Relaxed structures: TiVO4

Biaxial strain was applied to TiVO4 in the (001) plane. Positive strain is tensile. The atoms and the rest of the lattice relaxed, so that the only stress is the imposed one.

TiVO4 (P-421m), +0.5% biaxial strain in the (001) plane, spin-polarized, relaxed in PBEsol (VASP):
{"group": "P-42_1m", "cell": {"a": 4.584, "c": 5.751}, "sites": [["O", "4e", 0.196, 0.696, 0.6301], ["O", "4e", 0.1998, 0.6998, 0.1177], ["Ti", "2c", 0, 0.5, 0.3793], ["V", "2c", 0, 0.5, 0.8822]]}

TiVO4 (P-421m), +0.5% biaxial strain in the (001) plane, spin-polarized, relaxed in PBE (SIESTA):
{"group": "P-42_1m", "cell": {"a": 4.629, "c": 5.827}, "sites": [["O", "4e", 0.1952, 0.6952, 0.6293], ["O", "4e", 0.1985, 0.6985, 0.1185], ["Ti", "2c", 0, 0.5, 0.3813], ["V", "2c", 0, 0.5, 0.8839]]}

TiVO4 (P-421m), +1% biaxial strain in the (001) plane, spin-polarized, relaxed in PBEsol (VASP):
{"group": "P-42_1m", "cell": {"a": 4.607, "c": 5.732}, "sites": [["O", "4e", 0.1959, 0.6959, 0.63], ["O", "4e", 0.1997, 0.6997, 0.1176], ["Ti", "2c", 0, 0.5, 0.3793], ["V", "2c", 0, 0.5, 0.8822]]}

TiVO4 (P-421m), +1% biaxial strain in the (001) plane, spin-polarized, relaxed in PBE (SIESTA):
{"group": "P-42_1m", "cell": {"a": 4.652, "c": 5.808}, "sites": [["O", "4e", 0.195, 0.695, 0.6291], ["O", "4e", 0.1983, 0.6983, 0.1184], ["Ti", "2c", 0, 0.5, 0.3815], ["V", "2c", 0, 0.5, 0.884]]}

TiVO4 (P-421m), +1.5% biaxial strain in the (001) plane, spin-polarized, relaxed in PBEsol (VASP):
{"group": "P-42_1m", "cell": {"a": 4.63, "c": 5.714}, "sites": [["O", "4e", 0.1957, 0.6957, 0.6299], ["O", "4e", 0.1995, 0.6995, 0.1176], ["Ti", "2c", 0, 0.5, 0.3794], ["V", "2c", 0, 0.5, 0.8822]]}

TiVO4 (P-421m), +1.5% biaxial strain in the (001) plane, spin-polarized, relaxed in PBE (SIESTA):
{"group": "P-42_1m", "cell": {"a": 4.675, "c": 5.79}, "sites": [["O", "4e", 0.1947, 0.6947, 0.629], ["O", "4e", 0.1981, 0.6981, 0.1183], ["Ti", "2c", 0, 0.5, 0.3817], ["V", "2c", 0, 0.5, 0.8842]]}

TiVO4 (P-421m), +1.5% biaxial strain in the (001) plane, other dimensions held, spin-polarized, relaxed in PBEsol (VASP):
{"group": "P-42_1m", "cell": {"a": 4.63, "c": 5.771}, "sites": [["O", "4e", 0.1952, 0.6952, 0.6296], ["O", "4e", 0.1989, 0.6989, 0.1174], ["Ti", "2c", 0, 0.5, 0.3811], ["V", "2c", 0, 0.5, 0.8838]]}

TiVO4 (P-421m), +1.5% biaxial strain in the (001) plane, other dimensions held, spin-polarized, relaxed in PBE (SIESTA):
{"group": "P-42_1m", "cell": {"a": 4.675, "c": 5.847}, "sites": [["O", "4e", 0.1944, 0.6944, 0.6285], ["O", "4e", 0.1976, 0.6976, 0.1179], ["Ti", "2c", 0, 0.5, 0.3853], ["V", "2c", 0, 0.5, 0.8874]]}
